Sr2RuS4 (I4/mmm)

This crystal was modelled from Sr2RuO4 (I4/mmm) by replacing O by S.

How was it computed?
VASP relaxed the cell in r2SCAN, with PBE PAW potentials (S, Sr_sv, Ru_pv), a 520 eV cutoff, Gaussian smearing of 0.1 eV. A copy was also relaxed with PBEsol (VASP), the machine-learned potential MACE-MPA-0 and OFR2 (VASP).

Computing times, on virtual CPUs of a shared Intel Xeon server
Method | k-points | One run
r2SCAN (VASP) | 8×8×8 | not given
PBEsol (VASP) | 8×8×8 | not given
SCAN (VASP) | 8×8×8 | not given
OFR2 (VASP) | 8×8×8 | not given
MACE-MPA-0 | n/a | under 1 s on 1 CPU
PBEsol+DMFT (w2dynamics) | 8×8×8 | 8.4 min on 8 CPUs
One run is the wall time to compute the 7-atom cell from scratch, at fixed geometry with those k-points, plus any analysis of its bands, orbitals and charges, which differs between methods. DMFT's k-points and times are for primitive cells, which can have fewer atoms, and one run covers its bands and all the iterations of its loop.

A machine-learned potential finds that this structure, once disturbed, distorts and gains at least 67 meV per atom. The formation energy's elemental references include the S8 molecule. OFR2 is an orbital-free form of r2SCAN, made for metals, which takes the density's Laplacian in place of the kinetic energy density. The density of states is a broadened average over interpolated bands, and can be 20% or more from the value at the Fermi level itself.

Where are the atoms?
{"space_group": "I4/mmm (No. 139)", "abc_angstrom": [4.543, 4.543, 15.474], "angles": [90, 90, 90], "sites": [["S", "4c", 0, 0.5, 0], ["S", "4e", 0, 0, 0.1639], ["Sr", "4e", 0, 0, 0.354], ["Ru", "2a", 0, 0, 0]]}

What does the calculation predict?
Property | r2SCAN | PBEsol | MACE-MPA-0 | OFR2
Formation energy (eV/atom) | −1.337 | −1.179 | −1.115 | −1.270
Volume per atom (Å³) | 22.81 | 22.06 | 23.68 | 22.33
Bulk modulus (GPa) | n/a | n/a | 65 | n/a
Density of states at E_F (states/eV per atom) | 0.64 | 0.67 | n/a | 0.68

It has no band gap in r2SCAN, and the states at the Fermi level are mainly Ru d and S p. Dynamical mean-field theory (PBEsol+DMFT in w2dynamics; U = 4.8 eV and J = 0.62 eV on Ru d; a static U of 3 eV on S p) describes the paramagnet at 600 K. Such results depend on U and J, and some true Mott insulators stay metals. The paramagnet is a Fermi liquid. It has a mass enhancement of 1.3 and no large unscreened d moment.

What is known of its stability?
At 0 K, MACE-MPA-0 finds it unstable, with imaginary vibration at the zone centre (down to 135i cm⁻¹).